Trigonal NaSr2LiCl6 from first principles

This crystal was derived from NaSr2TlCl6 (R3) by replacing Tl by Li.

Method
r2SCAN: meta-GGA DFT (our DFT code), gave the structure
HSE06: hybrid DFT (VASP), at the r2SCAN geometry
PBEsol: plane-wave DFT (our DFT code), relaxed for itself

Computing times, on virtual CPUs of a shared AMD EPYC server
Method | k-points | One run
r2SCAN (our DFT code) | 4×4×4 | 39 s on 1 CPU
PBEsol (our DFT code) | 4×4×4 | 22 s on 1 CPU
TPSS (VASP) | 4×4×4 | not given
DD-r2SCANH (VASP) | 2×2×2 | not given
HSE06 (VASP) | 2×2×2 | not given
One run is the wall time to compute the 10-atom cell from scratch, at fixed geometry with those k-points, plus any analysis of its bands, orbitals and charges, which differs between methods. One run of DD-r2SCANH (VASP) leaves out the run for its permittivity.

Structure
The crystal is trigonal (R3). Its primitive cell in extended XYZ format, in Å:
10
Lattice="3.5229 2.0339 6.2331 -3.5229 2.0339 6.2331 0 -4.0678 6.2331" pbc="T T T"
Na 0 0 18.68
Cl -0.874 -1.879 7.56
Cl -1.19 1.696 7.56
Cl 2.064 0.182 7.56
Cl 0.857 2.051 10.602
Cl 1.348 -1.768 10.602
Cl -2.205 -0.283 10.602
Sr 0 0 14.874
Sr 0 0 5.493
Li 0 0 9.32

Na has 6 Cl at 2.71 to 2.86 Å; Sr has 6 Cl at 2.87 to 2.94 Å; Li has 6 Cl at 2.57 to 2.72 Å.

Stability
At 0 K, r2SCAN finds no imaginary vibration at the zone centre.

Properties
Band gap (eV): r2SCAN gives 6.11, HSE06 gives 6.77, PBEsol gives 5.35
Formation energy (eV/atom): r2SCAN gives −2.501, PBEsol gives −2.246
Volume per atom (Å³): r2SCAN gives 26.80, PBEsol gives 26.12
Mean static permittivity: r2SCAN gives 6.9, PBEsol gives 7.1
Bulk modulus (GPa): PBEsol gives 21
Harmonic-mean electron mass (m_e): r2SCAN gives 0.433, PBEsol gives 0.413

In r2SCAN the gap is direct; the valence edge is mainly Cl p; the conduction edge is mainly Sr s and Cl s. The hybrid DD-r2SCANH in the program VASP disagrees on the band gap, giving 8.81 eV.